Relaxed structures: Mn2PdZn

In Mn2PdZn, every Pd atom was replaced by Pt or Au. Each began in the structure of Mn2PdZn, and the atoms and the lattice relaxed within its symmetry.

Mn2AuZn (P4/mmm), spin-polarized, unstable to distortion according to a learned potential, relaxed in PBE (VASP):
{"group": "P4/mmm", "cell": {"a": 3.23, "c": 5.812}, "sites": [["Au", "1d", 0.5, 0.5, 0.5], ["Mn", "2g", 0, 0, 0.2381], ["Zn", "1c", 0.5, 0.5, 0]]}
